Relaxed structures: Ti5Mo2C3N4

Biaxial strain was applied to Ti5Mo2C3N4 in the (100) plane. Positive strain is tensile. Indices refer to the conventional cell of the ordered crystal (Imm2). The atoms and the rest of the lattice relaxed, so that the only stress is the imposed one.

Ti5Mo2C3N4 (Imm2), -3% biaxial strain in the (100) plane, relaxed in PBEsol (VASP):
{"group": "Imm2", "cell": {"a": 3.068, "b": 4.124, "c": 20.523}, "sites": [["C", "2b", 0, 0.5, 0.0009], ["C", "2b", 0, 0.5, 0.5737], ["C", "2b", 0, 0.5, 0.8548], ["Mo", "2a", 0, 0, 0.0051], ["Mo", "2a", 0, 0, 0.4252], ["N", "2b", 0, 0.5, 0.1447], ["N", "2b", 0, 0.5, 0.285], ["N", "2b", 0, 0.5, 0.4258], ["N", "2b", 0, 0.5, 0.714], ["Ti", "2a", 0, 0, 0.1422], ["Ti", "2a", 0, 0, 0.2863], ["Ti", "2a", 0, 0, 0.5725], ["Ti", "2a", 0, 0, 0.7156], ["Ti", "2a", 0, 0, 0.8543]]}

Ti5Mo2C3N4 (Imm2), -1.5% biaxial strain in the (100) plane, relaxed in PBEsol (VASP):
{"group": "Imm2", "cell": {"a": 3.036, "b": 4.188, "c": 20.84}, "sites": [["C", "2b", 0, 0.5, 0.001], ["C", "2b", 0, 0.5, 0.5736], ["C", "2b", 0, 0.5, 0.8549], ["Mo", "2a", 0, 0, 0.0051], ["Mo", "2a", 0, 0, 0.4255], ["N", "2b", 0, 0.5, 0.1445], ["N", "2b", 0, 0.5, 0.285], ["N", "2b", 0, 0.5, 0.4255], ["N", "2b", 0, 0.5, 0.714], ["Ti", "2a", 0, 0, 0.1422], ["Ti", "2a", 0, 0, 0.2863], ["Ti", "2a", 0, 0, 0.5724], ["Ti", "2a", 0, 0, 0.7156], ["Ti", "2a", 0, 0, 0.8543]]}

Ti5Mo2C3N4 (Imm2), +1.5% biaxial strain in the (100) plane, relaxed in PBEsol (VASP):
{"group": "Imm2", "cell": {"a": 2.98, "b": 4.315, "c": 21.475}, "sites": [["C", "2b", 0, 0.5, 0.0011], ["C", "2b", 0, 0.5, 0.5737], ["C", "2b", 0, 0.5, 0.8548], ["Mo", "2a", 0, 0, 0.0055], ["Mo", "2a", 0, 0, 0.4256], ["N", "2b", 0, 0.5, 0.1444], ["N", "2b", 0, 0.5, 0.2849], ["N", "2b", 0, 0.5, 0.4253], ["N", "2b", 0, 0.5, 0.7141], ["Ti", "2a", 0, 0, 0.1424], ["Ti", "2a", 0, 0, 0.2862], ["Ti", "2a", 0, 0, 0.5725], ["Ti", "2a", 0, 0, 0.7154], ["Ti", "2a", 0, 0, 0.8541]]}

Ti5Mo2C3N4 (Imm2), +3% biaxial strain in the (100) plane, relaxed in PBEsol (VASP):
{"group": "Imm2", "cell": {"a": 2.953, "b": 4.379, "c": 21.793}, "sites": [["C", "2b", 0, 0.5, 0.0011], ["C", "2b", 0, 0.5, 0.5738], ["C", "2b", 0, 0.5, 0.8548], ["Mo", "2a", 0, 0, 0.0056], ["Mo", "2a", 0, 0, 0.4256], ["N", "2b", 0, 0.5, 0.1443], ["N", "2b", 0, 0.5, 0.2849], ["N", "2b", 0, 0.5, 0.4252], ["N", "2b", 0, 0.5, 0.7141], ["Ti", "2a", 0, 0, 0.1425], ["Ti", "2a", 0, 0, 0.2862], ["Ti", "2a", 0, 0, 0.5725], ["Ti", "2a", 0, 0, 0.7153], ["Ti", "2a", 0, 0, 0.8541]]}

Ti5Mo2C3N4 (Imm2), +3% biaxial strain in the (100) plane, other dimensions held, relaxed in PBEsol (VASP):
{"group": "Imm2", "cell": {"a": 3.007, "b": 4.379, "c": 21.793}, "sites": [["C", "2b", 0, 0.5, 0.0008], ["C", "2b", 0, 0.5, 0.5736], ["C", "2b", 0, 0.5, 0.855], ["Mo", "2a", 0, 0, 0.0062], ["Mo", "2a", 0, 0, 0.4253], ["N", "2b", 0, 0.5, 0.1444], ["N", "2b", 0, 0.5, 0.2849], ["N", "2b", 0, 0.5, 0.4251], ["N", "2b", 0, 0.5, 0.7141], ["Ti", "2a", 0, 0, 0.1422], ["Ti", "2a", 0, 0, 0.2865], ["Ti", "2a", 0, 0, 0.5722], ["Ti", "2a", 0, 0, 0.7155], ["Ti", "2a", 0, 0, 0.8543]]}
